Relaxed structures: Hg2SSe

A uniaxial stress strained Hg2SSe along [0001]. Positive strain is tensile. The atoms and the rest of the lattice relaxed, so that the only stress is the imposed one.

Hg2SSe (P3m1), +0.5% uniaxial strain along [0001], relaxed in PBE (Quantum ESPRESSO):
{"group": "P3m1", "cell": {"a": 4.327, "c": 7.134}, "sites": [["Hg", "1b", "1/3", "2/3", 0.9885], ["Hg", "1c", "2/3", "1/3", 0.5098], ["S", "1b", "1/3", "2/3", 0.6237], ["Se", "1c", "2/3", "1/3", 0.128]]}

Hg2SSe (P3m1), +1% uniaxial strain along [0001], relaxed in PBE (Quantum ESPRESSO):
{"group": "P3m1", "cell": {"a": 4.321, "c": 7.169}, "sites": [["Hg", "1b", "1/3", "2/3", 0.9878], ["Hg", "1c", "2/3", "1/3", 0.509], ["S", "1b", "1/3", "2/3", 0.6245], ["Se", "1c", "2/3", "1/3", 0.1287]]}

Hg2SSe (P3m1), +1.5% uniaxial strain along [0001], relaxed in PBE (Quantum ESPRESSO):
{"group": "P3m1", "cell": {"a": 4.315, "c": 7.205}, "sites": [["Hg", "1b", "1/3", "2/3", 0.9871], ["Hg", "1c", "2/3", "1/3", 0.5083], ["S", "1b", "1/3", "2/3", 0.6252], ["Se", "1c", "2/3", "1/3", 0.1294]]}

Hg2SSe (P3m1), +1.5% uniaxial strain along [0001], other dimensions held, relaxed in PBE (Quantum ESPRESSO):
{"group": "P3m1", "cell": {"a": 4.334, "c": 7.205}, "sites": [["Hg", "1b", "1/3", "2/3", 0.9878], ["Hg", "1c", "2/3", "1/3", 0.5088], ["S", "1b", "1/3", "2/3", 0.6248], ["Se", "1c", "2/3", "1/3", 0.1287]]}
